Relaxed structures: SnSiO4

One point defect at a time was put into SnSiO4: Si vacancy; Sn-on-Si antisite; O interstitial. The perfect cell has 24 atoms. Its lattice was held, and the atoms relaxed.

SnSiO4 (P21), relaxed in PBE (VASP):
{"group": "P2_1", "cell": {"a": 5.29, "b": 4.914, "c": 7.734, "beta": 90.05}, "sites": [["O", "2a", 0.0288, 0.7977, 0.0923], ["O", "2a", 0.1301, 0.7817, 0.6462], ["O", "2a", 0.4189, 0.2566, 0.2089], ["O", "2a", 0.4782, 0.143, 0.5536], ["Si", "2a", 0.4319, 0.8275, 0.6109], ["Sn", "2a", 0.0641, 0.1935, 0.1467]]}

A neutral Si vacancy in SnSiO4 (P21), 24-atom cell, spin-polarized, relaxed in PBE (VASP):
23
Lattice="-4.914 0.0038 -5.2897 -4.914 -0.0038 5.2897 4.914 7.7341 -0.0013" pbc="T T T"
O -1.777 4.719 -2.995
O -4.177 3.705 -2.648
Si -1.164 3.223 -2.454
O -3.728 5.856 -2.334
O 1.272 6.017 -1.667
O -5.585 2.523 -0.869
O -1.601 2.9 -0.9
Sn -3.906 6.635 -0.466
O -7.969 0.67 -0.401
O 4.006 7.205 -0.351
Sn -1.666 1.224 0.137
Sn -6.105 0.986 0.253
Sn 1.059 6.225 0.322
O -0.861 6.762 0.44
O -3.497 0.489 0.477
O 1.644 4.34 0.759
O -3.633 5.364 0.989
O -0.963 1.746 1.895
O -6.378 1.863 1.995
Si -3.428 4.837 2.518
O -1.935 4.171 2.657
O -4.48 3.585 2.758
Si -0.799 3.038 2.876

A neutral Sn-on-Si antisite in SnSiO4 (P21), 24-atom cell, relaxed in PBE (VASP):
24
Lattice="-4.914 0.0038 -5.2897 -4.914 -0.0038 5.2897 4.914 7.7341 -0.0013" pbc="T T T"
Sn -3.343 4.75 -3.013
O -1.466 4.306 -2.73
O -4.242 3.106 -2.449
O 1.294 6.155 -2.411
Si -5.855 2.935 -2.24
Si -0.659 2.974 -2.243
O -6.195 2.759 -0.65
O -0.902 2.679 -0.649
Sn 0.879 6.682 -0.558
O -1.053 7.083 -0.275
Sn -4.02 6.636 -0.174
O -3.505 0.788 -0.05
O 3.857 6.998 0.049
O -8.401 0.702 0.445
Sn -6.459 1.141 0.411
Sn -1.583 1.146 0.357
O 1.298 5.014 0.363
O -3.457 4.916 0.61
Si -3.205 4.702 2.222
O -5.958 1.587 2.254
O -1.468 1.598 2.26
O -1.629 4.329 2.5
O -4.012 3.396 2.786
O 1.117 6.427 3.169

A neutral O interstitial in SnSiO4 (P21), 24-atom cell, relaxed in PBE (VASP):
25
Lattice="-4.914 0.0038 -5.2897 -4.914 -0.0038 5.2897 4.914 7.7341 -0.0013" pbc="T T T"
Si -3.337 4.648 -3.197
O -1.771 4.251 -2.963
O -4.219 3.367 -2.725
O -3.769 6.006 -2.355
O 1.433 6.253 -2.405
Si -0.81 3.085 -2.335
O -5.974 2.755 -0.834
O -1.232 2.837 -0.776
Sn -4.352 6.377 -0.532
Sn 1.138 6.637 -0.499
O -8.963 0.66 -0.251
O 3.534 6.915 -0.32
O -0.839 7.035 -0.345
O -3.496 0.813 0.073
Sn -1.489 1.165 0.197
Sn -6.023 1.144 0.298
O 1.36 4.979 0.517
O -3.63 4.961 0.587
O -8.027 0.986 0.828
O -1.244 1.561 2.099
O -5.766 1.638 2.19
Si -3.27 4.793 2.186
O -1.738 4.251 2.341
Si -0.858 2.962 2.85
O -4.205 3.657 2.873
